Relaxed structures: Sn5Ge4Si

One point defect at a time was put into Sn5Ge4Si: Sn vacancy (site 1 of 5); Si-on-Sn antisite (site 4 of 5). The perfect cell has 30 atoms. Its lattice was held, and the atoms relaxed.

Sn5Ge4Si (Cm), relaxed in PBEsol:
{"group": "Cm", "cell": {"a": 14.24, "b": 4.292, "c": 10.514, "beta": 119.17}, "sites": [["Ge", "2a", 0.2029, 0, 0.5776], ["Ge", "2a", 0.292, 0.5, 0.1684], ["Ge", "2a", 0.2988, 0.5, 0.9377], ["Ge", "2a", 0.4912, 0.5, 0.9998], ["Si", "2a", 0.2128, 0, 0.8126], ["Sn", "2a", 0.015, 0, 0.7653], ["Sn", "2a", 0.0981, 0.5, 0.1455], ["Sn", "2a", 0.1084, 0.5, 0.4206], ["Sn", "2a", 0.3866, 0, 0.3254], ["Sn", "2a", 0.3943, 0, 0.5972]]}

A neutral Sn vacancy (site 1 of 5) in Sn5Ge4Si (Cm), 30-atom cell, relaxed in r2SCAN:
29
Lattice="-7.138 -6.459 -0.018 -7.138 6.459 -0.018 5.1681 0 -9.1896" pbc="T T T"
Sn -1.363 0.103 -7.987
Sn -1.363 4.203 -7.987
Sn -1.278 -4.306 -7.864
Ge -5.854 -2.109 -7.642
Ge 1.284 -0.044 -7.624
Ge -5.732 2.153 -7.616
Sn -5.332 -4.306 -6.26
Sn -5.31 0.018 -6.093
Sn -5.31 4.288 -6.093
Sn -2.544 -0.001 -5.362
Sn -2.544 4.307 -5.362
Sn -2.655 -4.306 -5.347
Ge -1.986 -2.186 -3.895
Ge -9.124 0.033 -3.913
Ge -2.082 2.153 -3.868
Sn -6.555 -4.306 -3.713
Sn -6.509 0.575 -3.48
Sn -6.509 3.731 -3.48
Sn -5.749 -1.973 -2.21
Sn -5.749 6.279 -2.21
Si -3.152 -2.147 -1.763
Si -10.29 -0.006 -1.781
Si -3.188 2.153 -1.731
Ge -9.71 -2.147 -0.587
Ge -2.572 -0.006 -0.569
Ge -9.688 2.153 -0.609
Ge -7.169 2.153 -0.447
Ge -7.253 -2.147 -0.02
Ge -0.115 -0.006 -0.002

A neutral Sn vacancy (site 1 of 5) in Sn5Ge4Si (Cm), 30-atom cell, relaxed in PBEsol:
29
Lattice="-7.1198 -6.4384 -0.0207 -7.1198 6.4384 -0.0207 5.1514 0 -9.1652" pbc="T T T"
Sn -1.369 0.107 -7.994
Sn -1.369 4.185 -7.994
Sn -1.265 -4.292 -7.839
Ge -5.843 -2.088 -7.631
Ge 1.277 -0.058 -7.61
Ge -5.696 2.146 -7.589
Sn -5.316 -4.292 -6.259
Sn -5.31 0.014 -6.044
Sn -5.31 4.278 -6.044
Sn -2.533 0.013 -5.354
Sn -2.533 4.279 -5.354
Sn -2.635 -4.292 -5.319
Ge -1.939 -2.167 -3.887
Ge -9.059 0.021 -3.908
Ge -2.103 2.146 -3.822
Sn -6.559 -4.292 -3.723
Sn -6.443 0.592 -3.382
Sn -6.443 3.701 -3.382
Sn -5.722 -1.997 -2.206
Sn -12.842 -0.149 -2.227
Si -3.13 -2.14 -1.762
Si -10.25 -0.006 -1.783
Si -3.388 2.146 -1.758
Ge -9.713 -2.164 -0.621
Ge -2.593 0.017 -0.6
Ge -9.636 2.146 -0.623
Ge -7.1 2.146 -0.539
Ge -7.257 -2.151 -0.034
Ge -0.137 0.005 -0.014

A neutral Si-on-Sn antisite (site 4 of 5) in Sn5Ge4Si (Cm), 30-atom cell, relaxed in r2SCAN:
30
Lattice="-7.138 -6.459 -0.018 -7.138 6.459 -0.018 5.1681 0 -9.1896" pbc="T T T"
Ge -2.085 -2.147 -9.156
Ge -2.085 2.147 -9.156
Sn -1.296 -4.331 -7.86
Sn -1.296 4.331 -7.86
Ge -5.769 -2.138 -7.657
Sn -1.391 0 -7.722
Ge -5.769 2.138 -7.657
Ge 1.287 0 -7.616
Sn -5.271 -4.302 -6.209
Sn -5.104 0 -6.191
Sn -5.271 4.302 -6.209
Sn -2.593 -4.272 -5.343
Si -2.599 0 -5.335
Sn -2.593 4.272 -5.343
Ge -2.104 -2.011 -3.991
Ge -2.104 2.011 -3.991
Ge -9.174 0 -3.931
Sn -6.604 -4.32 -3.721
Sn -6.535 0 -3.744
Sn -6.604 4.32 -3.721
Sn -5.753 -2.15 -2.163
Sn -12.84 0 -2.2
Sn -5.753 2.15 -2.163
Si -3.149 -2.128 -1.791
Si -10.24 0 -1.761
Si -3.149 2.128 -1.791
Ge -9.667 -2.175 -0.61
Ge -2.593 0 -0.569
Ge -9.667 2.175 -0.61
Ge -0.139 0 -0.013

A neutral Si-on-Sn antisite (site 4 of 5) in Sn5Ge4Si (Cm), 30-atom cell, relaxed in PBEsol:
30
Lattice="-7.1198 -6.4384 -0.0207 -7.1198 6.4384 -0.0207 5.1514 0 -9.1652" pbc="T T T"
Ge -2.085 -2.139 -9.131
Ge -2.085 2.139 -9.131
Sn -1.297 -4.32 -7.838
Sn -1.297 4.32 -7.838
Sn -1.393 0 -7.696
Ge -5.758 -2.13 -7.646
Ge 1.278 0 -7.6
Ge -5.758 2.13 -7.646
Sn -5.258 -4.288 -6.198
Sn -5.087 0 -6.184
Sn -5.258 4.288 -6.198
Sn -2.587 -4.257 -5.328
Si -2.594 0 -5.322
Sn -2.587 4.257 -5.328
Ge -2.103 -2.002 -3.98
Ge -2.103 2.002 -3.98
Ge -9.153 0 -3.922
Sn -6.589 -4.306 -3.717
Sn -6.516 0 -3.746
Sn -6.589 4.306 -3.717
Sn -5.736 -2.142 -2.154
Sn -12.8 0 -2.194
Sn -5.736 2.142 -2.154
Si -3.142 -2.123 -1.785
Si -10.211 0 -1.754
Si -3.142 2.123 -1.785
Ge -9.644 -2.17 -0.62
Ge -2.593 0 -0.576
Ge -9.644 2.17 -0.62
Ge -0.145 0 -0.016
